Relaxed structures: TiMoSe4

The amount of As in TiMoSe4 was varied, by putting it in place of one Se atom (next to 3 Mo) in cells of 24 and 6 atoms. In each cell the atoms and the lattice relaxed.

As substituting for Se (next to 3 Mo) in TiMoSe4 (P-6m2), 6.25% As, relaxed in PBE+D3(BJ) (VASP):
{"group": "P3m1", "cell": {"a": 6.735, "c": 12.314}, "sites": [["As", "1a", 0, 0, 0.8655], ["Mo", "1b", "1/3", "2/3", 0.9977], ["Mo", "3d", 0.3345, 0.1672, 0.9982], ["Se", "1a", 0, 0, 0.1302], ["Se", "1b", "1/3", "2/3", 0.3701], ["Se", "1b", "1/3", "2/3", 0.6348], ["Se", "3d", 0.0019, 0.5009, 0.1316], ["Se", "3d", 0.3303, 0.1652, 0.6341], ["Se", "3d", 0.3349, 0.1675, 0.369], ["Se", "3d", 0.5002, 0.0005, 0.8657], ["Ti", "1a", 0, 0, 0.4982], ["Ti", "3d", 0.5001, 0.0002, 0.5025]]}

As substituting for Se (next to 3 Mo) in TiMoSe4 (P-6m2), 25% As, relaxed in PBE+D3(BJ) (VASP):
6
Lattice="0 -1.6891 -2.9255 0 -1.6891 2.9255 -12.1468 0 0" pbc="T T T"
As -10.466 -1.689 -0.975
Ti -6.127 -1.689 -0.975
Se -1.583 -1.689 -0.975
Mo -12.077 -1.689 0.975
Se -7.758 -1.689 0.975
Se -4.503 -1.689 0.975
